Monoclinic Hg6S2SeTe3 from first principles

Hg6S2SeTe3 was built from Cd6S2SeTe3 (Cm; itself made from CdS by substitution) by replacing Cd by Hg.

LDA: plane-wave DFT (VASP), gave the structure
SevenNet-0: machine-learned potential, relaxed for itself

Computing times, on virtual CPUs of a shared server
Method | k-points | One run
LDA (VASP) | 6×6×3 | not given
TASK (GPAW) | 6×6×3 | 22 min on 8 CPUs
SevenNet-0 | n/a | under 1 s on 1 CPU
One run is the wall time to compute the 12-atom cell from scratch, at fixed geometry with those k-points, plus any analysis of its bands, orbitals and charges, which differs between methods.

The formation energy's elemental references include the S8 molecule.

The crystal is monoclinic (Cm). Its primitive cell in extended XYZ format, in Å:
12
Lattice="1.1406 -4.2239 0 7.2348 4.2195 -0.0132 -2.7087 -0.7314 10.0278" pbc="T T T"
S 1.578 0.426 4.868
S 3.455 0.933 0.99
Se 3.638 -1.284 8.269
Hg -0.636 -0.172 5.932
Hg 4.442 1.199 8.746
Hg 5.313 1.435 2.651
Hg 3.224 -1.396 5.672
Hg 1.424 -1.882 9.691
Hg 1.346 0.363 2.337
Te -0.353 -2.361 7.62
Te 0.482 -2.136 1.485
Te 5.581 -0.759 4.3

Formation energy (eV/atom): LDA gives −0.160, SevenNet-0 gives −0.159
Volume per atom (Å³): LDA gives 29.55, SevenNet-0 gives 32.43
Bulk modulus (GPa): SevenNet-0 gives 36

It has no band gap in LDA.

At 0 K, SevenNet-0 finds no imaginary vibration in a supercell of 24 atoms.